Cubic PrFeS3 from first principles

This crystal was modelled from LaFeS3 (Pm-3m; itself made from LaTiO3 by substitution) by replacing La by Pr.

How was it computed?
We optimised the atoms and lattice with plane-wave PBEsol in VASP, keeping the symmetry. We then ran r2SCAN (VASP) on the result. For comparison we relaxed it with the machine-learned potential PET-OMat-S.

Computing times, on virtual CPUs of a shared server
Method | k-points | One run
PBEsol (VASP) | 9×9×9 | 3.6 min on 1 CPU
r2SCAN (VASP) | 9×9×9 | 19 min on 1 CPU
PET-OMat-S | n/a | under 1 s on 1 CPU
One run is the wall time to compute the 5-atom cell from scratch, at fixed geometry with those k-points, plus any analysis of its bands, orbitals and charges, which differs between methods.

A machine-learned potential finds that this structure, once disturbed, distorts and gains at least 204 meV per atom. The formation energy's elemental references include the S8 molecule. PBEsol: Without U the 4f levels lie too near the Fermi level. r2SCAN: Without U the 4f levels lie too near the Fermi level. Bulk PrFeS3 was computed with parallel spins. At its relaxed geometry under PBEsol, the lower of two antiparallel starts ends within 15 meV per magnetic atom, so the true order is left open.

Where are the atoms?
The crystal is cubic (Pm-3m). Its primitive cell in fractional coordinates:
a, b, c = 4.48, 4.48, 4.48 Å; α, β, γ = 90°, 90°, 90°
S 0 0.5 0.5
S 0.5 0 0.5
S 0.5 0.5 0
Fe 0.5 0.5 0.5
Pr 0 0 0

What is known of its stability?
At 0 K, PET-OMat-S finds it unstable, with imaginary vibration at the zone centre (down to 134i cm⁻¹).

What does the calculation predict?
Method | Formation energy (eV/atom) | Spin moment per atom (μB) | Volume per atom (Å³) | Bulk modulus (GPa)
PBEsol | −1.007 | 0.93 | 17.98 | n/a
PET-OMat-S | −0.938 | n/a | 18.92 | 85
r2SCAN | n/a | 1.07 | n/a | n/a

It has no band gap in PBEsol, and the states at the Fermi level are mainly Pr f and Fe d.